Relaxed structures: Al6NP3Sb2

In Al6NP3Sb2, every Al atom was replaced by B, Ga or In. Each began in the structure of Al6NP3Sb2, and the atoms and the lattice relaxed within its symmetry.

B6NP3Sb2 (P3m1), unstable to distortion according to a learned potential, relaxed in PBE (VASP):
{"group": "P3m1", "cell": {"a": 3.336, "c": 16.237}, "sites": [["B", "1a", 0, 0, 0.0237], ["B", "1a", 0, 0, 0.4713], ["B", "1b", "1/3", "2/3", 0.1502], ["B", "1b", "1/3", "2/3", 0.6672], ["B", "1c", "2/3", "1/3", 0.3136], ["B", "1c", "2/3", "1/3", 0.867], ["N", "1b", "1/3", "2/3", 0.0537], ["P", "1a", 0, 0, 0.3529], ["P", "1a", 0, 0, 0.9039], ["P", "1c", "2/3", "1/3", 0.1924], ["Sb", "1b", "1/3", "2/3", 0.5296], ["Sb", "1c", "2/3", "1/3", 0.7246]]}

Ga6NP3Sb2 (P3m1), unstable to distortion according to a learned potential, relaxed in PBE (VASP):
{"group": "P3m1", "cell": {"a": 3.959, "c": 19.584}, "sites": [["Ga", "1a", 0, 0, 0.0263], ["Ga", "1a", 0, 0, 0.4727], ["Ga", "1b", "1/3", "2/3", 0.1501], ["Ga", "1b", "1/3", "2/3", 0.6675], ["Ga", "1c", "2/3", "1/3", 0.3122], ["Ga", "1c", "2/3", "1/3", 0.8649], ["N", "1b", "1/3", "2/3", 0.05], ["P", "1a", 0, 0, 0.3529], ["P", "1a", 0, 0, 0.9025], ["P", "1c", "2/3", "1/3", 0.1916], ["Sb", "1b", "1/3", "2/3", 0.5329], ["Sb", "1c", "2/3", "1/3", 0.7266]]}

In6NP3Sb2 (P3m1), relaxed in PBE (VASP):
{"group": "P3m1", "cell": {"a": 4.252, "c": 21.199}, "sites": [["In", "1a", 0, 0, 0.0255], ["In", "1a", 0, 0, 0.4737], ["In", "1b", "1/3", "2/3", 0.1508], ["In", "1b", "1/3", "2/3", 0.6672], ["In", "1c", "2/3", "1/3", 0.3127], ["In", "1c", "2/3", "1/3", 0.8635], ["N", "1b", "1/3", "2/3", 0.0479], ["P", "1a", 0, 0, 0.3538], ["P", "1a", 0, 0, 0.9015], ["P", "1c", "2/3", "1/3", 0.1921], ["Sb", "1b", "1/3", "2/3", 0.5342], ["Sb", "1c", "2/3", "1/3", 0.7269]]}

Ga6NP3Sb2 (P3m1), held on the lattice of Al6NP3Sb2, relaxed in r2SCAN (VASP):
{"group": "P3m1", "cell": {"a": 3.912, "c": 19.399}, "sites": [["Ga", "1a", 0, 0, 0.0257], ["Ga", "1a", 0, 0, 0.4732], ["Ga", "1b", "1/3", "2/3", 0.1499], ["Ga", "1b", "1/3", "2/3", 0.6676], ["Ga", "1c", "2/3", "1/3", 0.3124], ["Ga", "1c", "2/3", "1/3", 0.8646], ["N", "1b", "1/3", "2/3", 0.0495], ["P", "1a", 0, 0, 0.3533], ["P", "1a", 0, 0, 0.9024], ["P", "1c", "2/3", "1/3", 0.1916], ["Sb", "1b", "1/3", "2/3", 0.5331], ["Sb", "1c", "2/3", "1/3", 0.7266]]}

Ga6NP3Sb2 (P3m1), held on the lattice of Al6NP3Sb2, relaxed in PBE (VASP):
{"group": "P3m1", "cell": {"a": 3.933, "c": 19.576}, "sites": [["Ga", "1a", 0, 0, 0.0263], ["Ga", "1a", 0, 0, 0.4724], ["Ga", "1b", "1/3", "2/3", 0.15], ["Ga", "1b", "1/3", "2/3", 0.6673], ["Ga", "1c", "2/3", "1/3", 0.312], ["Ga", "1c", "2/3", "1/3", 0.8649], ["N", "1b", "1/3", "2/3", 0.0498], ["P", "1a", 0, 0, 0.3528], ["P", "1a", 0, 0, 0.9027], ["P", "1c", "2/3", "1/3", 0.1916], ["Sb", "1b", "1/3", "2/3", 0.5331], ["Sb", "1c", "2/3", "1/3", 0.727]]}
